Relaxed structures: Ti2Pd2GaSb

The Ga and Sb atoms of Ti2Pd2GaSb were arranged in different patterns on the sites that they share. All patterns used one cell of 24 atoms with 8 of these sites, and the atoms and the lattice relaxed.

Ti2Pd2GaSb (Fdd2), relaxed in HSE06 (VASP):
{"group": "Fdd2", "cell": {"a": 8.545, "b": 8.548, "c": 12.062}, "sites": [["Ga", "8a", 0, 0, 0.25], ["Pd", "16b", 0.003, 0.247, 0.375], ["Sb", "8a", 0, 0, 0.75], ["Ti", "8a", 0, 0, 0.0065], ["Ti", "8a", 0, 0, 0.4935]]}

Ti2Pd2GaSb (started in Fdd2), relaxed in PBEsol (VASP) (doubtful: it relaxed to a cell whose proportions differ from the given one's by over 8%):
{"group": "I-42d", "cell": {"a": 6.028, "c": 12.014}, "sites": [["Ga", "4a", 0, 0, 0], ["Pd", "8d", 0.2425, 0.75, 0.125], ["Sb", "4b", 0, 0, 0.5], ["Ti", "8c", 0, 0, 0.2443]]}

Ti2Pd2GaSb (Fdd2), relaxed in r2SCAN (VASP):
{"group": "Fdd2", "cell": {"a": 8.585, "b": 8.585, "c": 12.102}, "sites": [["Ga", "8a", 0, 0, 0.25], ["Pd", "16b", 0.0038, 0.2462, 0.375], ["Sb", "8a", 0, 0, 0.75], ["Ti", "8a", 0, 0, 0.0063], ["Ti", "8a", 0, 0, 0.4937]]}

Ti2Pd2GaSb (Pmm2), relaxed in HSE06 (VASP):
{"group": "Pmm2", "cell": {"a": 4.27, "b": 4.272, "c": 6.035}, "sites": [["Ga", "1d", 0.5, 0.5, 0.4886], ["Pd", "1b", 0, 0.5, 0.7352], ["Pd", "1c", 0.5, 0, 0.2422], ["Sb", "1a", 0, 0, 0.9885], ["Ti", "1a", 0, 0, 0.4886], ["Ti", "1d", 0.5, 0.5, 0.9887]]}

Ti2Pd2GaSb (Pmm2), relaxed in PBEsol (VASP) (doubtful: it relaxed to a cell whose proportions differ from the given one's by over 8%):
{"group": "Pmm2", "cell": {"a": 4.258, "b": 4.258, "c": 6.018}, "sites": [["Ga", "1d", 0.5, 0.5, 0.4886], ["Pd", "1b", 0, 0.5, 0.7334], ["Pd", "1c", 0.5, 0, 0.2439], ["Sb", "1a", 0, 0, 0.9886], ["Ti", "1a", 0, 0, 0.4887], ["Ti", "1d", 0.5, 0.5, 0.9887]]}

Ti2Pd2GaSb (Pmm2), relaxed in r2SCAN (VASP):
{"group": "Pmm2", "cell": {"a": 4.287, "b": 4.287, "c": 6.062}, "sites": [["Ga", "1d", 0.5, 0.5, 0.4886], ["Pd", "1b", 0, 0.5, 0.7334], ["Pd", "1c", 0.5, 0, 0.2438], ["Sb", "1a", 0, 0, 0.9886], ["Ti", "1a", 0, 0, 0.4887], ["Ti", "1d", 0.5, 0.5, 0.9887]]}

Ti2Pd2GaSb (Pmn21), relaxed in HSE06 (VASP):
{"group": "Pmn2_1", "cell": {"a": 4.25, "b": 8.559, "c": 6.059}, "sites": [["Ga", "2a", 0, 0.8773, 0.0096], ["Pd", "2a", 0, 0.1212, 0.2638], ["Pd", "2a", 0, 0.6302, 0.2587], ["Sb", "2a", 0, 0.3745, 0.0154], ["Ti", "2a", 0, 0.3611, 0.5116], ["Ti", "2a", 0, 0.8869, 0.5091]]}

Ti2Pd2GaSb (Pmn21), relaxed in PBEsol (VASP) (doubtful: it relaxed to a cell whose proportions differ from the given one's by over 8%):
{"group": "Pmn2_1", "cell": {"a": 4.24, "b": 8.526, "c": 6.042}, "sites": [["Ga", "2a", 0, 0.8774, 0.0098], ["Pd", "2a", 0, 0.1205, 0.2643], ["Pd", "2a", 0, 0.6304, 0.258], ["Sb", "2a", 0, 0.3741, 0.0148], ["Ti", "2a", 0, 0.3618, 0.511], ["Ti", "2a", 0, 0.8861, 0.5102]]}

Ti2Pd2GaSb (Pmn21), relaxed in r2SCAN (VASP):
{"group": "Pmn2_1", "cell": {"a": 4.267, "b": 8.592, "c": 6.085}, "sites": [["Ga", "2a", 0, 0.8774, 0.0095], ["Pd", "2a", 0, 0.1204, 0.2643], ["Pd", "2a", 0, 0.631, 0.258], ["Sb", "2a", 0, 0.3744, 0.0153], ["Ti", "2a", 0, 0.3608, 0.5113], ["Ti", "2a", 0, 0.887, 0.5098]]}
